Relaxed structures: NaInSb

One point defect at a time was put into NaInSb: In vacancy (9-fold site); Na interstitial. The perfect cell has 36 atoms. Its lattice was held, and the atoms relaxed.

NaInSb (P1), relaxed in PBEsol:
36
Lattice="6.2954 3.9447 -7.5982 7.1481 -3.811 7.3864 0.3105 -10.8432 0.0012" pbc="T T T"
Na 6.317 1.125 -5.534
Sb 6.425 -1.993 -5.251
In 6.602 -6.472 -3.585
In 8.687 -1.028 -3.621
In 4.206 -1.073 -3.55
In 8.94 -9.12 -2.918
In 6.544 -3.721 -2.883
In 4.459 -9.165 -2.847
Sb 11.21 -8.291 -1.358
Sb 6.729 -8.335 -1.287
Sb 4.333 -2.936 -1.253
Sb 8.815 -2.892 -1.323
Sb 2.248 -8.38 -1.217
Na 13.659 -10.68 -0.219
Na 11.263 -5.281 -0.185
Na 4.697 -10.769 -0.078
Na 9.178 -10.725 -0.149
Na 6.782 -5.325 -0.114
Na 2.301 -5.37 -0.044
Na 11.379 -8.129 1.888
Na 8.984 -2.73 1.923
Na 2.417 -8.219 2.029
Na 6.898 -8.174 1.958
Na 4.502 -2.775 1.993
Sb 7.007 -11.292 2.242
Sb 11.488 -11.248 2.171
Sb 9.092 -5.848 2.206
Sb 2.526 -11.337 2.312
Sb 4.611 -5.893 2.276
In 4.787 -10.372 3.943
In 9.268 -10.327 3.872
In 6.873 -4.928 3.907
In 7.126 -13.021 4.61
In 4.73 -7.621 4.644
In 9.211 -7.577 4.574
Sb 7 -6.792 6.204

A neutral In vacancy (9-fold site) in NaInSb (P1), 36-atom cell, relaxed in r2SCAN:
35
Lattice="6.3277 3.9605 -7.6861 7.1601 -3.8191 7.4551 0.3057 -10.931 -0.0272" pbc="T T T"
Na 6.245 1.105 -5.681
Sb 6.634 -2.032 -5.362
Sb 8.813 -7.675 -5.336
In 6.426 -6.736 -3.899
In 9.113 -1.429 -3.779
In 4.361 -1.134 -3.746
In 10.488 -6.493 -3.32
In 4.233 -9.318 -3.12
In 6.675 -3.995 -3.131
In 8.656 1.283 -2.881
Sb 9.362 -3.915 -2.111
Sb 6.625 -8.575 -1.643
Sb 4.684 -2.849 -1.42
Sb 2.217 -8.483 -1.274
Sb 11.111 -8.478 -1.303
Na 11.785 -5.343 -0.408
Na 7.06 -5.729 -0.281
Na 13.725 -10.738 -0.234
Na 4.711 -10.738 -0.108
Na 2.458 -5.275 -0.035
Na 8.582 -9.185 0.745
Na 9.198 -2.87 0.99
Na 4.689 -2.711 1.839
Na 11.593 -8.144 1.91
Sb 11.135 -11.326 2.043
Na 2.711 -8.303 1.986
Sb 4.837 -5.782 1.975
Sb 9.165 -5.918 2.24
Sb 6.621 -10.907 2.683
Na 6.083 -7.996 3.677
In 6.884 -4.906 3.877
In 9.198 -10.265 4.045
In 7.037 -13.047 4.626
In 9.372 -7.448 4.731
Sb 7.104 -6.657 6.254

A neutral In vacancy (9-fold site) in NaInSb (P1), 36-atom cell, relaxed in PBEsol:
35
Lattice="6.2954 3.9447 -7.5982 7.1481 -3.811 7.3864 0.3105 -10.8432 0.0012" pbc="T T T"
Na 6.193 1.109 -5.558
Sb 8.793 -7.62 -5.278
Sb 6.627 -2.009 -5.292
In 6.412 -6.672 -3.836
In 9.111 -1.407 -3.745
In 4.339 -1.124 -3.689
In 10.448 -6.444 -3.243
In 4.198 -9.224 -3.084
In 6.693 -3.941 -3.073
In 8.64 1.288 -2.868
Sb 9.382 -3.855 -2.062
Sb 6.602 -8.533 -1.611
Sb 4.653 -2.859 -1.385
Sb 2.216 -8.396 -1.217
Sb 11.074 -8.418 -1.222
Na 7.097 -5.696 -0.31
Na 11.735 -5.309 -0.337
Na 13.666 -10.628 -0.163
Na 4.688 -10.684 -0.103
Na 2.454 -5.221 -0.017
Na 8.548 -9.092 0.784
Na 9.07 -2.816 1.041
Sb 4.869 -5.779 1.923
Na 4.683 -2.727 1.858
Sb 11.098 -11.225 2.027
Na 2.749 -8.264 1.999
Na 11.554 -8.08 1.99
Sb 9.131 -5.879 2.218
Sb 6.592 -10.861 2.661
Na 6.104 -7.967 3.645
In 6.866 -4.875 3.857
In 9.157 -10.196 4.025
In 7.03 -12.946 4.626
In 9.319 -7.393 4.701
Sb 7.059 -6.612 6.235

A neutral Na interstitial in NaInSb (P1), 36-atom cell, relaxed in r2SCAN:
37
Lattice="6.3277 3.9605 -7.6861 7.1601 -3.8191 7.4551 0.3057 -10.931 -0.0272" pbc="T T T"
Na 6.277 1.189 -5.753
Sb 8.803 -7.438 -5.4
Sb 6.395 -1.986 -5.353
In 6.596 -6.462 -3.701
In 8.637 -1.009 -3.742
In 4.216 -1.04 -3.643
In 8.843 -9.199 -3.027
In 10.897 -3.764 -3.031
In 4.439 -9.233 -2.893
In 6.494 -3.675 -2.913
Sb 11.088 -8.411 -1.383
Sb 6.686 -8.315 -1.338
Sb 8.788 -2.778 -1.324
Sb 2.225 -8.453 -1.223
Sb 4.266 -2.848 -1.238
Na 11.351 -0.67 -0.973
Na 1.682 -0.737 -0.853
Na 11.233 -5.377 -0.242
Na 8.692 -10.632 -0.105
Na 2.258 -5.414 -0.076
Na 6.759 -5.318 -0.127
Na 5.008 -10.752 0.012
Na 11.436 -8.211 1.777
Na 2.276 -8.295 1.942
Na 8.972 -2.708 1.929
Na 6.864 -8.205 2.002
Na 4.453 -2.781 2.017
Sb 11.497 -11.306 2.17
Sb 9.111 -5.881 2.206
Sb 4.549 -5.95 2.283
Sb 6.98 -11.392 2.417
In 9.311 -10.437 3.904
In 6.844 -5.007 3.854
In 4.682 -10.495 3.988
In 9.267 -7.668 4.557
In 7.068 -13.202 4.803
Sb 6.954 -7.026 6.169

A neutral Na interstitial in NaInSb (P1), 36-atom cell, relaxed in PBEsol:
37
Lattice="6.2954 3.9447 -7.5982 7.1481 -3.811 7.3864 0.3105 -10.8432 0.0012" pbc="T T T"
Na 6.249 1.171 -5.693
Sb 8.749 -7.38 -5.341
Sb 6.368 -1.972 -5.318
In 8.584 -0.999 -3.681
In 6.57 -6.401 -3.632
In 4.214 -1.025 -3.591
In 8.787 -9.109 -2.962
In 10.831 -3.727 -2.984
In 6.473 -3.625 -2.871
In 4.45 -9.137 -2.833
Sb 11.038 -8.356 -1.322
Sb 6.667 -8.209 -1.259
Sb 8.747 -2.746 -1.264
Sb 2.231 -8.389 -1.171
Sb 4.26 -2.82 -1.189
Na 11.311 -0.685 -0.998
Na 1.673 -0.741 -0.894
Na 11.191 -5.337 -0.226
Na 2.272 -5.364 -0.07
Na 6.739 -5.235 -0.086
Na 4.99 -10.65 0.049
Na 8.693 -10.524 -0.042
Na 11.416 -8.163 1.816
Na 2.277 -8.241 1.975
Na 8.955 -2.697 1.978
Na 6.849 -8.152 2.076
Na 4.439 -2.768 2.058
Sb 11.488 -11.236 2.154
Sb 9.104 -5.845 2.183
Sb 4.523 -5.913 2.256
Sb 6.961 -11.318 2.429
In 6.827 -4.991 3.814
In 9.307 -10.382 3.89
In 4.65 -10.435 3.97
In 9.276 -7.62 4.515
In 7.059 -13.11 4.798
Sb 6.944 -7.029 6.096
